Relaxed structures: Ge5Si2

One point defect at a time was put into Ge5Si2: Si vacancy (site 1 of 4); Si vacancy (site 2 of 4); Ge vacancy (site 7 of 10). The perfect cell has 42 atoms. Its lattice was held, and the atoms relaxed.

Ge5Si2 (Cm), relaxed in r2SCAN:
{"group": "Cm", "cell": {"a": 13.127, "b": 3.964, "c": 11.867, "beta": 95.73}, "sites": [["Ge", "2a", 0.0338, 0.5, 0.8946], ["Ge", "2a", 0.0727, 0.5, 0.2865], ["Ge", "2a", 0.1061, 0, 0.1752], ["Ge", "2a", 0.1432, 0, 0.569], ["Ge", "2a", 0.2157, 0.5, 0.8592], ["Ge", "2a", 0.2524, 0, 0.7495], ["Ge", "2a", 0.2872, 0, 0.1387], ["Ge", "2a", 0.3545, 0.5, 0.4304], ["Ge", "2a", 0.392, 0, 0.3216], ["Ge", "2a", 0.4637, 0.5, 0.6109], ["Si", "2a", 0.1775, 0.5, 0.464], ["Si", "2a", 0.324, 0.5, 0.0346], ["Si", "2a", 0.4297, 0, 0.7161], ["Si", "2a", 0.4976, 0.5, 0.9996]]}

Ge5Si2 (Cm), relaxed in PBEsol:
{"group": "Cm", "cell": {"a": 13.118, "b": 3.964, "c": 11.855, "beta": 95.71}, "sites": [["Ge", "2a", 0.0339, 0.5, 0.8948], ["Ge", "2a", 0.0727, 0.5, 0.2864], ["Ge", "2a", 0.1061, 0, 0.175], ["Ge", "2a", 0.1432, 0, 0.5689], ["Ge", "2a", 0.2157, 0.5, 0.8592], ["Ge", "2a", 0.2524, 0, 0.7495], ["Ge", "2a", 0.2873, 0, 0.1385], ["Ge", "2a", 0.3544, 0.5, 0.4306], ["Ge", "2a", 0.3919, 0, 0.3216], ["Ge", "2a", 0.4636, 0.5, 0.6111], ["Si", "2a", 0.1774, 0.5, 0.4639], ["Si", "2a", 0.3241, 0.5, 0.0345], ["Si", "2a", 0.4298, 0, 0.7163], ["Si", "2a", 0.4976, 0.5, 0.9996]]}

A neutral Si vacancy (site 1 of 4) in Ge5Si2 (Cm), 42-atom cell, relaxed in r2SCAN:
41
Lattice="6.5634 -5.9462 0.0024 -6.5634 -5.9462 -0.0024 1.189 0 -11.8077" pbc="T T T"
Ge 0.717 -9.98 -10.655
Ge 0.717 -1.912 -10.655
Ge 0.551 -5.946 -10.569
Ge 4.826 -7.911 -10.18
Ge -1.917 -5.946 -10.186
Ge 4.826 -3.981 -10.18
Ge -2.404 -7.942 -8.856
Ge 4.151 -5.946 -8.879
Ge -2.404 -3.951 -8.856
Si 1.784 -9.905 -8.492
Si 1.764 -5.946 -8.477
Si 1.784 -1.987 -8.492
Ge 1.204 -7.925 -7.224
Ge -5.341 -5.946 -7.234
Ge 1.204 -3.968 -7.224
Ge -1.195 -7.928 -6.715
Ge 5.366 -5.946 -6.731
Ge -1.195 -3.964 -6.715
Si 4.79 -7.918 -5.468
Si -1.783 -5.946 -5.473
Si 4.79 -3.975 -5.468
Ge 2.431 -7.927 -5.083
Ge -4.161 -5.946 -5.072
Ge 2.431 -3.965 -5.083
Ge 1.776 -9.892 -3.789
Ge 1.844 -5.946 -3.78
Ge 1.776 -2 -3.789
Ge -0.601 -5.946 -3.374
Ge -0.639 -9.924 -3.344
Ge -0.639 -1.968 -3.344
Ge -1.223 -7.906 -2.052
Ge -1.223 -3.986 -2.052
Ge 5.593 -5.946 -1.877
Ge -3.689 -7.895 -1.6
Ge 3.094 -5.946 -1.623
Ge -3.689 -3.998 -1.6
Si 2.363 -7.904 -0.417
Si -4.56 -5.946 -0.375
Si 2.363 -3.989 -0.417
Si 0.032 -7.922 0
Si 0.032 -3.97 0

A neutral Si vacancy (site 1 of 4) in Ge5Si2 (Cm), 42-atom cell, relaxed in PBEsol:
41
Lattice="6.5588 -5.9455 0.0035 -6.5588 -5.9455 -0.0035 1.1861 0 -11.7955" pbc="T T T"
Si 1.228 -7.909 -11.793
Si 1.228 -3.982 -11.793
Ge 0.79 -10.035 -10.695
Ge 0.79 -1.856 -10.695
Ge 0.5 -5.945 -10.561
Ge 4.867 -7.897 -10.19
Ge -1.987 -5.945 -10.221
Ge 4.867 -3.994 -10.19
Ge -2.379 -7.951 -8.862
Ge 4.156 -5.945 -8.884
Ge -2.379 -3.94 -8.862
Si 1.804 -9.896 -8.498
Si 1.757 -5.945 -8.483
Si 1.804 -1.995 -8.498
Ge 1.209 -7.925 -7.224
Ge -5.31 -5.945 -7.239
Ge 1.209 -3.966 -7.224
Ge -1.187 -7.923 -6.706
Ge 5.379 -5.945 -6.736
Ge -1.187 -3.968 -6.706
Si 4.796 -7.913 -5.465
Si -1.783 -5.945 -5.458
Si 4.796 -3.978 -5.465
Ge 2.439 -7.926 -5.081
Ge -4.167 -5.945 -5.054
Ge 2.439 -3.965 -5.081
Ge 1.771 -9.882 -3.767
Ge 1.858 -5.945 -3.767
Ge 1.771 -2.009 -3.767
Ge -0.595 -5.945 -3.358
Ge -0.65 -9.908 -3.33
Ge -0.65 -1.983 -3.33
Ge -1.259 -7.891 -2.025
Ge -1.259 -4 -2.025
Ge 5.671 -5.945 -1.844
Ge 3.146 -5.945 -1.623
Ge -3.742 -7.849 -1.548
Ge -3.742 -4.042 -1.548
Si 2.371 -7.896 -0.422
Si 2.371 -3.995 -0.422
Si -4.883 -5.945 -0.316

A neutral Si vacancy (site 2 of 4) in Ge5Si2 (Cm), 42-atom cell, relaxed in r2SCAN:
41
Lattice="6.5634 -5.9462 0.0024 -6.5634 -5.9462 -0.0024 1.189 0 -11.8077" pbc="T T T"
Si 1.202 -7.924 -11.765
Si -5.341 -5.946 -11.793
Si 1.202 -3.968 -11.765
Ge 0.582 -9.934 -10.542
Ge 0.582 -1.959 -10.542
Ge 0.776 -5.946 -10.427
Ge 4.673 -7.886 -10.092
Ge -1.697 -5.946 -10.148
Ge 4.673 -4.007 -10.092
Ge -2.41 -7.903 -8.864
Ge -2.41 -3.989 -8.864
Ge 3.743 -5.946 -8.771
Si 1.78 -9.912 -8.457
Si 1.78 -1.981 -8.457
Ge 1.311 -7.84 -7.319
Ge 1.311 -4.052 -7.319
Ge -5.416 -5.946 -7.219
Ge -1.13 -7.906 -6.759
Ge -1.13 -3.987 -6.759
Ge 5.275 -5.946 -6.74
Si 4.81 -7.945 -5.485
Si -1.758 -5.946 -5.505
Si 4.81 -3.947 -5.485
Ge 2.436 -7.937 -5.126
Ge -4.144 -5.946 -5.104
Ge 2.436 -3.956 -5.126
Ge 1.802 -9.913 -3.807
Ge 1.827 -5.946 -3.818
Ge 1.802 -1.979 -3.807
Ge -0.606 -9.909 -3.378
Ge -0.601 -5.946 -3.394
Ge -0.606 -1.984 -3.378
Ge -1.18 -7.915 -2.054
Ge 5.374 -5.946 -2.06
Ge -1.18 -3.978 -2.054
Ge -3.597 -7.93 -1.636
Ge 2.94 -5.946 -1.627
Ge -3.597 -3.963 -1.636
Si 2.334 -7.941 -0.393
Si -4.187 -5.946 -0.402
Si 2.334 -3.951 -0.393

A neutral Si vacancy (site 2 of 4) in Ge5Si2 (Cm), 42-atom cell, relaxed in PBEsol:
41
Lattice="6.5588 -5.9455 0.0035 -6.5588 -5.9455 -0.0035 1.1861 0 -11.7955" pbc="T T T"
Si -5.348 -5.945 -11.781
Si 1.18 -7.907 -11.72
Si 1.18 -3.984 -11.72
Ge 0.557 -9.939 -10.525
Ge 0.557 -1.952 -10.525
Ge 0.785 -5.945 -10.315
Ge -1.698 -5.945 -10.166
Ge 4.64 -7.852 -10.05
Ge 4.64 -4.039 -10.05
Ge -2.412 -7.896 -8.864
Ge -2.412 -3.995 -8.864
Ge 3.6 -5.945 -8.668
Si 1.78 -9.911 -8.454
Si 1.78 -1.98 -8.454
Ge 1.357 -7.772 -7.388
Ge 1.357 -4.119 -7.388
Ge -5.409 -5.945 -7.21
Ge -1.097 -7.892 -6.775
Ge -1.097 -3.999 -6.775
Ge 5.28 -5.945 -6.737
Si 4.834 -7.954 -5.494
Si -1.741 -5.945 -5.508
Si 4.834 -3.937 -5.494
Ge 2.448 -7.935 -5.161
Ge 2.448 -3.956 -5.161
Ge -4.132 -5.945 -5.097
Ge 1.804 -9.899 -3.812
Ge 1.854 -5.945 -3.833
Ge 1.804 -1.992 -3.812
Ge -0.605 -9.897 -3.373
Ge -0.59 -5.945 -3.391
Ge -0.605 -1.994 -3.373
Ge 5.368 -5.945 -2.062
Ge -1.175 -7.907 -2.036
Ge -1.175 -3.984 -2.036
Ge -3.6 -7.937 -1.631
Ge 2.926 -5.945 -1.616
Ge -3.6 -3.954 -1.631
Si 2.313 -7.937 -0.372
Si -4.198 -5.945 -0.412
Si 2.313 -3.954 -0.372

A neutral Ge vacancy (site 7 of 10) in Ge5Si2 (Cm), 42-atom cell, spin-polarized, relaxed in r2SCAN:
41
Lattice="6.5634 -5.9462 0.0024 -6.5634 -5.9462 -0.0024 1.189 0 -11.8077" pbc="T T T"
Si -5.346 -5.946 -11.798
Ge 0.624 -9.903 -10.559
Ge 0.634 -5.946 -10.569
Ge 0.624 -1.99 -10.559
Ge 4.754 -7.91 -10.169
Ge 4.754 -3.983 -10.169
Ge -1.807 -5.946 -10.15
Ge -2.427 -7.937 -8.863
Ge -2.427 -3.955 -8.863
Ge 4.133 -5.946 -8.844
Si 1.776 -9.896 -8.431
Si 1.751 -5.946 -8.436
Si 1.776 -1.996 -8.431
Ge -5.354 -5.946 -7.209
Ge 1.207 -7.916 -7.145
Ge 1.207 -3.977 -7.145
Ge -1.226 -7.952 -6.718
Ge 5.355 -5.946 -6.698
Ge -1.226 -3.94 -6.718
Si -1.747 -5.946 -5.489
Si 4.71 -7.901 -5.447
Si 4.71 -3.991 -5.447
Ge -4.12 -5.946 -5.077
Ge 2.331 -7.717 -4.929
Ge 2.331 -4.175 -4.929
Ge 1.808 -9.866 -3.813
Ge 1.808 -2.027 -3.813
Ge -0.436 -5.946 -3.454
Ge -0.607 -9.924 -3.391
Ge -0.607 -1.969 -3.391
Ge -1.135 -7.907 -2.11
Ge 5.354 -5.946 -2.071
Ge -1.135 -3.985 -2.11
Ge 2.916 -5.946 -1.76
Ge -3.588 -7.911 -1.666
Ge -3.588 -3.982 -1.666
Si 2.365 -7.917 -0.462
Si 2.365 -3.976 -0.462
Si -4.206 -5.946 -0.422
Si 0.045 -7.932 -0.013
Si 0.045 -3.961 -0.013

A neutral Ge vacancy (site 7 of 10) in Ge5Si2 (Cm), 42-atom cell, spin-polarized, relaxed in PBEsol (doubtful):
41
Lattice="6.5588 -5.9455 0.0035 -6.5588 -5.9455 -0.0035 1.1861 0 -11.7955" pbc="T T T"
Si -5.371 -5.945 -11.797
Ge 0.64 -5.945 -10.572
Ge 0.613 -9.904 -10.547
Ge 0.613 -1.986 -10.547
Ge 4.741 -7.904 -10.159
Ge 4.741 -3.987 -10.159
Ge -1.806 -5.945 -10.149
Ge -2.431 -7.934 -8.858
Ge -2.431 -3.956 -8.858
Ge 4.119 -5.945 -8.822
Si 1.771 -9.899 -8.42
Si 1.734 -5.945 -8.423
Si 1.771 -1.992 -8.42
Ge -5.341 -5.945 -7.187
Ge 1.194 -7.924 -7.138
Ge 1.194 -3.967 -7.138
Ge -1.24 -7.956 -6.703
Ge 5.344 -5.945 -6.676
Ge -1.24 -3.935 -6.703
Si 4.681 -7.894 -5.422
Si -1.67 -5.945 -5.447
Si 4.681 -3.997 -5.422
Ge -4.062 -5.945 -5.067
Ge 2.283 -7.694 -4.906
Ge 2.283 -4.197 -4.906
Ge 1.803 -9.874 -3.806
Ge 1.803 -2.017 -3.806
Ge -0.162 -5.945 -3.462
Ge -0.618 -9.937 -3.373
Ge -0.618 -1.954 -3.373
Ge -1.097 -7.882 -2.128
Ge 5.252 -5.945 -2.057
Ge -1.097 -4.009 -2.128
Ge 2.764 -5.945 -1.857
Ge -3.564 -7.904 -1.667
Ge -3.564 -3.987 -1.667
Si 2.372 -7.912 -0.468
Si 2.372 -3.979 -0.468
Si -4.218 -5.945 -0.432
Si 0.055 -7.944 -0.016
Si 0.055 -3.947 -0.016
